Relaxed structures: ScNbH2

A uniaxial stress strained ScNbH2 along [100]. Positive strain is tensile. Indices refer to the conventional cell of the ordered crystal (Pmmm). On the tetragonal axes of the simpler crystal in which Sc and Nb aren't told apart, [100] is of the type <100>. The atoms and the rest of the lattice relaxed, so that the only stress is the imposed one.

ScNbH2 (Pmmm), relaxed in r2SCAN (VASP):
{"group": "Pmmm", "cell": {"a": 3.075, "b": 3.085, "c": 4.926}, "sites": [["H", "2t", 0.5, 0.5, 0.2624], ["Nb", "1g", 0, 0.5, 0.5], ["Sc", "1b", 0.5, 0, 0]]}

ScNbH2 (Pmmm), relaxed in PBEsol (SIESTA):
{"group": "Pmmm", "cell": {"a": 3.037, "b": 3.043, "c": 4.89}, "sites": [["H", "2t", 0.5, 0.5, 0.2614], ["Nb", "1g", 0, 0.5, 0.5], ["Sc", "1b", 0.5, 0, 0]]}

ScNbH2 (Pmmm), +0.8% uniaxial strain along [100], relaxed in PBE (VASP):
{"group": "Pmmm", "cell": {"a": 3.086, "b": 3.093, "c": 4.905}, "sites": [["H", "2t", 0.5, 0.5, 0.2643], ["Nb", "1d", 0.5, 0, 0.5], ["Sc", "1e", 0, 0.5, 0]]}

ScNbH2 (Pmmm), +0.8% uniaxial strain along [100], relaxed in r2SCAN (VASP):
{"group": "Pmmm", "cell": {"a": 3.083, "b": 3.099, "c": 4.914}, "sites": [["H", "2t", 0.5, 0.5, 0.2641], ["Nb", "1d", 0.5, 0, 0.5], ["Sc", "1e", 0, 0.5, 0]]}

ScNbH2 (Pmmm), +0.8% uniaxial strain along [100], relaxed in PBEsol (SIESTA):
{"group": "Pmmm", "cell": {"a": 3.039, "b": 3.062, "c": 4.878}, "sites": [["H", "2t", 0.5, 0.5, 0.2633], ["Nb", "1d", 0.5, 0, 0.5], ["Sc", "1e", 0, 0.5, 0]]}

ScNbH2 (Pmmm), +1.6% uniaxial strain along [100], relaxed in PBE (VASP):
{"group": "Pmmm", "cell": {"a": 3.082, "b": 3.118, "c": 4.893}, "sites": [["H", "2t", 0.5, 0.5, 0.2661], ["Nb", "1d", 0.5, 0, 0.5], ["Sc", "1e", 0, 0.5, 0]]}

ScNbH2 (Pmmm), +1.6% uniaxial strain along [100], relaxed in r2SCAN (VASP):
{"group": "Pmmm", "cell": {"a": 3.081, "b": 3.124, "c": 4.901}, "sites": [["H", "2t", 0.5, 0.5, 0.2658], ["Nb", "1d", 0.5, 0, 0.5], ["Sc", "1e", 0, 0.5, 0]]}

ScNbH2 (Pmmm), +1.6% uniaxial strain along [100], relaxed in PBEsol (SIESTA):
{"group": "Pmmm", "cell": {"a": 3.037, "b": 3.086, "c": 4.865}, "sites": [["H", "2t", 0.5, 0.5, 0.2651], ["Nb", "1d", 0.5, 0, 0.5], ["Sc", "1e", 0, 0.5, 0]]}

ScNbH2 (Pmmm), +2.4% uniaxial strain along [100], relaxed in PBE (VASP):
{"group": "Pmmm", "cell": {"a": 3.079, "b": 3.142, "c": 4.881}, "sites": [["H", "2t", 0.5, 0.5, 0.2678], ["Nb", "1d", 0.5, 0, 0.5], ["Sc", "1e", 0, 0.5, 0]]}

ScNbH2 (Pmmm), +2.4% uniaxial strain along [100], relaxed in r2SCAN (VASP):
{"group": "Pmmm", "cell": {"a": 3.079, "b": 3.148, "c": 4.888}, "sites": [["H", "2t", 0.5, 0.5, 0.2674], ["Nb", "1d", 0.5, 0, 0.5], ["Sc", "1e", 0, 0.5, 0]]}

ScNbH2 (Pmmm), +2.4% uniaxial strain along [100], relaxed in PBEsol (SIESTA):
{"group": "Pmmm", "cell": {"a": 3.034, "b": 3.11, "c": 4.852}, "sites": [["H", "2t", 0.5, 0.5, 0.2669], ["Nb", "1d", 0.5, 0, 0.5], ["Sc", "1e", 0, 0.5, 0]]}

ScNbH2 (Pmmm), +2.4% uniaxial strain along [100], other dimensions held, relaxed in PBE (VASP):
{"group": "Pmmm", "cell": {"a": 3.089, "b": 3.142, "c": 4.915}, "sites": [["H", "2t", 0.5, 0.5, 0.2676], ["Nb", "1d", 0.5, 0, 0.5], ["Sc", "1e", 0, 0.5, 0]]}

ScNbH2 (Pmmm), +2.4% uniaxial strain along [100], other dimensions held, relaxed in r2SCAN (VASP):
{"group": "Pmmm", "cell": {"a": 3.085, "b": 3.148, "c": 4.926}, "sites": [["H", "2t", 0.5, 0.5, 0.2674], ["Nb", "1d", 0.5, 0, 0.5], ["Sc", "1e", 0, 0.5, 0]]}

ScNbH2 (Pmmm), +2.4% uniaxial strain along [100], other dimensions held, relaxed in PBEsol (SIESTA):
{"group": "Pmmm", "cell": {"a": 3.043, "b": 3.11, "c": 4.89}, "sites": [["H", "2t", 0.5, 0.5, 0.2667], ["Nb", "1d", 0.5, 0, 0.5], ["Sc", "1e", 0, 0.5, 0]]}
